Relaxed structures: V2B3

The amount of C in V2B3 was varied, by putting it in place of one B atom (site 3 of 3) in cells of 20 and 10 atoms. In each cell the atoms and the lattice relaxed.

V2B3 (Cmcm), relaxed in TPSS (VASP):
{"group": "Cmcm", "cell": {"a": 3.013, "b": 18.349, "c": 2.97}, "sites": [["B", "4c", 0, 0.0236, 0.25], ["B", "4c", 0, 0.1177, 0.25], ["B", "4c", 0, 0.169, 0.75], ["V", "4c", 0, 0.2948, 0.75], ["V", "4c", 0, 0.4292, 0.25]]}

C substituting for B (site 3 of 3) in V2B3 (Cmcm), 8.33% C, relaxed in PBE (Quantum ESPRESSO):
20
Lattice="-3.0617 0.0005 2.9581 3.0617 -0.0005 2.9581 1.5292 9.1243 0" pbc="T T T"
C 0.001 0.426 0.74
B -0.003 2.102 0.74
B 1.53 6.033 0.74
V -1.534 1.292 2.222
V 1.528 1.291 2.216
B 0 3.07 2.213
V -0.001 5.395 2.218
V 3.06 5.394 2.219
B 1.531 6.986 2.209
B 1.529 8.722 2.178
B 0 0.433 3.698
B 0 2.151 3.698
V -1.532 3.719 3.698
V 1.531 3.718 3.698
B 1.529 6.046 3.698
V 0.016 7.842 3.698
V 3.048 7.845 3.698
B 0 3.07 5.183
B 1.531 6.986 5.186
B 1.529 8.722 5.217

C substituting for B (site 3 of 3) in V2B3 (Cmcm), 8.33% C, relaxed in TPSS (VASP):
20
Lattice="-3.04 0.0005 2.9512 3.04 -0.0005 2.9512 1.5185 9.1007 0" pbc="T T T"
C 0.001 0.425 0.738
B -0.002 2.1 0.738
B 1.519 6.013 0.738
V -1.523 1.291 2.217
V 1.517 1.291 2.21
B 0 3.068 2.208
V -0.001 5.377 2.213
V 3.039 5.376 2.214
B 1.52 6.968 2.204
B 1.518 8.698 2.175
B 0 0.432 3.689
B 0 2.145 3.689
V -1.521 3.714 3.689
V 1.52 3.713 3.689
B 1.518 6.024 3.689
V 0.016 7.819 3.689
V 3.025 7.821 3.689
B 0 3.068 5.17
B 1.52 6.968 5.174
B 1.518 8.698 5.203

C substituting for B (site 3 of 3) in V2B3 (Cmcm), 16.7% C, relaxed in PBE (Quantum ESPRESSO):
10
Lattice="0 0 -2.937 -3.0899 0 0 -1.5449 9.0486 0" pbc="T T T"
C -3.09 0.435 -2.203
B -3.09 2.084 -2.203
V -1.545 3.668 -2.203
B -1.545 5.981 -2.203
V -3.09 7.787 -2.203
V -1.545 1.287 -0.734
B -3.09 3.038 -0.734
V -3.09 5.356 -0.734
B -1.545 6.938 -0.734
B -1.545 8.669 -0.734

C substituting for B (site 3 of 3) in V2B3 (Cmcm), 16.7% C, relaxed in TPSS (VASP):
10
Lattice="0 0 -2.9303 -3.0699 0 0 -1.5349 9.0256 0" pbc="T T T"
C -3.07 0.435 -2.198
B -3.07 2.082 -2.198
V -1.535 3.663 -2.198
B -1.535 5.959 -2.198
V -3.07 7.761 -2.198
V -1.535 1.288 -0.733
B -3.07 3.037 -0.733
V -3.07 5.339 -0.733
B -1.535 6.92 -0.733
B -1.535 8.646 -0.733
